Relaxed structures: Ta3Rh5

In Ta3Rh5, a fraction x of the Rh atoms was replaced by Co. Every composition used one cell of 8 atoms with 5 of these sites, and the atoms and the lattice relaxed.

Ta3Rh5 (Cmmm), relaxed in TM (VASP):
{"group": "Cmmm", "cell": {"a": 7.603, "b": 8.067, "c": 3.95}, "sites": [["Rh", "2b", 0, 0.5, 0], ["Rh", "4e", 0.25, 0.25, 0], ["Rh", "4h", 0.2348, 0, 0.5], ["Ta", "2a", 0, 0, 0], ["Ta", "4j", 0, 0.2783, 0.5]]}

Ta3Rh5 (Cmmm), relaxed in r2SCAN+rVV10 (our DFT code):
{"group": "Cmmm", "cell": {"a": 7.551, "b": 8.088, "c": 3.945}, "sites": [["Rh", "2b", 0, 0.5, 0], ["Rh", "4e", 0.25, 0.25, 0], ["Rh", "4h", 0.2316, 0, 0.5], ["Ta", "2a", 0, 0, 0], ["Ta", "4j", 0, 0.2821, 0.5]]}

Ta3Rh5 (Cmmm), relaxed in HISS (our DFT code):
{"group": "Cmmm", "cell": {"a": 7.47, "b": 8.12, "c": 3.953}, "sites": [["Rh", "2b", 0, 0.5, 0], ["Rh", "4e", 0.25, 0.25, 0], ["Rh", "4h", 0.2269, 0, 0.5], ["Ta", "2a", 0, 0, 0], ["Ta", "4j", 0, 0.2889, 0.5]]}

Ta3Co2Rh3 (Cmmm), relaxed in PBEsol (our DFT code):
{"group": "Cmmm", "cell": {"a": 7.372, "b": 7.903, "c": 3.884}, "sites": [["Co", "4e", 0.25, 0.25, 0], ["Rh", "2b", 0, 0.5, 0], ["Rh", "4h", 0.2342, 0, 0.5], ["Ta", "2a", 0, 0, 0], ["Ta", "4j", 0, 0.277, 0.5]]}

Ta3Co2Rh3 (Cmmm), relaxed in r2SCAN+rVV10 (our DFT code):
{"group": "Cmmm", "cell": {"a": 7.364, "b": 7.939, "c": 3.895}, "sites": [["Co", "4e", 0.25, 0.25, 0], ["Rh", "2b", 0, 0.5, 0], ["Rh", "4h", 0.2321, 0, 0.5], ["Ta", "2a", 0, 0, 0], ["Ta", "4j", 0, 0.2792, 0.5]]}

Ta3Co2Rh3 (Cmmm), relaxed in HSE06 (our DFT code):
{"group": "Cmmm", "cell": {"a": 7.287, "b": 7.969, "c": 3.945}, "sites": [["Co", "4e", 0.25, 0.25, 0], ["Rh", "2b", 0, 0.5, 0], ["Rh", "4h", 0.2261, 0, 0.5], ["Ta", "2a", 0, 0, 0], ["Ta", "4j", 0, 0.286, 0.5]]}

Ta3Co3Rh2 (Amm2), relaxed in PBEsol (our DFT code):
{"group": "Amm2", "cell": {"a": 3.886, "b": 7.907, "c": 7.115}, "sites": [["Co", "2b", 0.5, 0, 0.7695], ["Co", "4d", 0, 0.2455, 0.2512], ["Rh", "2a", 0, 0, 0.5109], ["Rh", "2b", 0.5, 0, 0.2303], ["Ta", "2a", 0, 0, 0.9772], ["Ta", "4e", 0.5, 0.2213, 0.5049]]}

Ta3Co3Rh2 (Amm2), relaxed in TM (VASP):
{"group": "Amm2", "cell": {"a": 3.897, "b": 7.929, "c": 7.151}, "sites": [["Co", "2b", 0.5, 0, 0.2313], ["Co", "4d", 0, 0.2453, 0.7488], ["Rh", "2a", 0, 0, 0.4892], ["Rh", "2b", 0.5, 0, 0.7689], ["Ta", "2a", 0, 0, 0.0225], ["Ta", "4e", 0.5, 0.2223, 0.4953]]}

Ta3Co3Rh2 (Amm2), relaxed in r2SCAN+rVV10 (our DFT code):
{"group": "Amm2", "cell": {"a": 3.886, "b": 7.932, "c": 7.123}, "sites": [["Co", "2b", 0.5, 0, 0.2294], ["Co", "4d", 0, 0.2463, 0.7484], ["Rh", "2a", 0, 0, 0.4896], ["Rh", "2b", 0.5, 0, 0.7712], ["Ta", "2a", 0, 0, 0.0224], ["Ta", "4e", 0.5, 0.2201, 0.4954]]}

Ta3Co3Rh2 (Amm2), relaxed in HSE06 (our DFT code):
{"group": "Amm2", "cell": {"a": 3.93, "b": 7.95, "c": 7.054}, "sites": [["Co", "2b", 0.5, 0, 0.2234], ["Co", "4d", 0, 0.2467, 0.7479], ["Rh", "2a", 0, 0, 0.4907], ["Rh", "2b", 0.5, 0, 0.7775], ["Ta", "2a", 0, 0, 0.0225], ["Ta", "4e", 0.5, 0.2147, 0.4951]]}

Ta3Co3Rh2 (Amm2), relaxed in HISS (our DFT code):
{"group": "Amm2", "cell": {"a": 3.936, "b": 7.931, "c": 7.012}, "sites": [["Co", "2b", 0.5, 0, 0.2222], ["Co", "4d", 0, 0.2474, 0.7474], ["Rh", "2a", 0, 0, 0.4915], ["Rh", "2b", 0.5, 0, 0.7797], ["Ta", "2a", 0, 0, 0.0209], ["Ta", "4e", 0.5, 0.2135, 0.4954]]}

Ta3Co4Rh (Cmmm), unstable to distortion according to a learned potential, relaxed in PBEsol (our DFT code):
{"group": "Cmmm", "cell": {"a": 6.484, "b": 8.056, "c": 4.041}, "sites": [["Co", "4e", 0.25, 0.25, 0], ["Co", "4h", 0.2104, 0, 0.5], ["Rh", "2b", 0, 0.5, 0], ["Ta", "2a", 0, 0, 0], ["Ta", "4j", 0, 0.2852, 0.5]]}

Ta3Co4Rh (Cmmm), unstable to distortion according to a learned potential, relaxed in r2SCAN+rVV10 (our DFT code):
{"group": "Cmmm", "cell": {"a": 6.56, "b": 8.029, "c": 4.018}, "sites": [["Co", "4e", 0.25, 0.25, 0], ["Co", "4h", 0.2112, 0, 0.5], ["Rh", "2b", 0, 0.5, 0], ["Ta", "2a", 0, 0, 0], ["Ta", "4j", 0, 0.2853, 0.5]]}

Ta3Co4Rh (Cmmm), unstable to distortion according to a learned potential, relaxed in HSE06 (our DFT code):
{"group": "Cmmm", "cell": {"a": 6.826, "b": 7.911, "c": 3.925}, "sites": [["Co", "4e", 0.25, 0.25, 0], ["Co", "4h", 0.2169, 0, 0.5], ["Rh", "2b", 0, 0.5, 0], ["Ta", "2a", 0, 0, 0], ["Ta", "4j", 0, 0.2857, 0.5]]}

Ta3Co5 (Cmmm), relaxed in TM (VASP):
{"group": "Cmmm", "cell": {"a": 6.905, "b": 7.745, "c": 3.844}, "sites": [["Co", "2b", 0, 0.5, 0], ["Co", "4e", 0.25, 0.25, 0], ["Co", "4h", 0.2275, 0, 0.5], ["Ta", "2a", 0, 0, 0], ["Ta", "4j", 0, 0.2883, 0.5]]}

Ta3Co5 (Cmmm), relaxed in r2SCAN+rVV10 (our DFT code):
{"group": "Cmmm", "cell": {"a": 6.863, "b": 7.75, "c": 3.842}, "sites": [["Co", "2b", 0, 0.5, 0], ["Co", "4e", 0.25, 0.25, 0], ["Co", "4h", 0.2253, 0, 0.5], ["Ta", "2a", 0, 0, 0], ["Ta", "4j", 0, 0.2902, 0.5]]}

Ta3Co5 (Cmmm), relaxed in HSE06 (our DFT code):
{"group": "Cmmm", "cell": {"a": 6.876, "b": 7.751, "c": 3.839}, "sites": [["Co", "2b", 0, 0.5, 0], ["Co", "4e", 0.25, 0.25, 0], ["Co", "4h", 0.223, 0, 0.5], ["Ta", "2a", 0, 0, 0], ["Ta", "4j", 0, 0.2931, 0.5]]}
